Crystal record: Fe4Co3PtB4 (Amm2)

This crystal was derived from Fe4Co3NiB4 (Amm2; itself made from Fe2B by substitution) by replacing Ni by Pt.

Structure relaxed by r2SCAN in the program VASP. Relaxed separately: PBEsol (VASP) and the machine-learned potential PET-OMat-S.

Computing times, on virtual CPUs of a shared Intel Xeon server
Method | k-points | One run
r2SCAN (VASP) | 5×9×9 | not given
PBEsol (VASP) | 5×9×9 | not given
rSCAN (VASP) | 5×9×9 | not given
MS1 (VASP) | 5×9×9 | not given
PET-OMat-S | n/a | under 1 s on 1 CPU
PBEsol+DMFT (w2dynamics) | 10×10×6 | 16 min on 16 CPUs
One run is the wall time to compute the 12-atom cell from scratch, at fixed geometry with those k-points, plus any analysis of its bands, orbitals and charges, which differs between methods. DMFT's k-points and times are for primitive cells, which can have fewer atoms, and one run covers its bands and all the iterations of its loop.

r2SCAN tends to overstate a metal's moments. Optical values are for the mean permittivity over polarisations, from direct transitions, broadened by 0.1 eV or more, and lack excitons, local fields and phonons. They have a k-mesh of their own (8×12×12), which can leave them a few per cent off. Free electrons have Gaussian fillings of 0.2 eV here, and an assumed damping of 0.1 eV. In tests on known metals, the reflectance of orange or red light was typically 5 points off, but up to 30 in coloured ones such as copper and gold. Bulk Fe4Co3PtB4 was computed with parallel spins. At its relaxed geometry under PBEsol, one antiparallel start ends about 110 meV per magnetic atom higher, and no other order was tried. That test may not hold for r2SCAN, which finds much larger moments.

Orthorhombic, Amm2 (No. 38), with a = 7.174 Å, b = 4.288 Å, c = 7.366 Å
B 8f (0.250, 0.278, 0.498)
Fe 4c (0.336, 0, 0.747), 2b (1/2, 0, 0.085), 2b (1/2, 0, 0.419)
Co 4c (0.179, 0, 0.255), 2a (0, 0, 0.913)
Pt 2a (0, 0, 0.584)

At 0 K, PET-OMat-S finds no imaginary vibration in a supercell of 48 atoms.

Property | Method and value
Formation energy (eV/atom) | r2SCAN gives −0.190, PBEsol gives −0.288, PET-OMat-S gives −0.232
Spin moment per atom (μB) | r2SCAN gives 1.15, PBEsol gives 0.82
Volume per atom (Å³) | r2SCAN gives 9.44, PBEsol gives 9.02, PET-OMat-S gives 9.37
Reflectance at 589 nm (%) | r2SCAN gives 55.0, PBEsol gives 56.2
Refractive index at 589 nm | r2SCAN gives 3.46, PBEsol gives 3.22

It has no band gap in r2SCAN, and the states at the Fermi level are mainly Co d and Fe d. In GPAW, PBEsol gives a reflectance at 589 nm of 51.4% (while in VASP it gives 56.2%). LDA in the program GPAW has no result, as it didn't converge within the allowed steps. Dynamical mean-field theory (PBEsol+DMFT in w2dynamics; U = 7.3 eV and J = 0.88 eV on Co d; U = 6.6 eV and J = 0.82 eV on Fe d) describes the paramagnet at 600 K. Such results depend on U and J. The paramagnet is a metal whose quasiparticles are damped, so its mass enhancement is rough. It has a mass enhancement of 2.4 and unscreened d moments of up to 1.3 μB.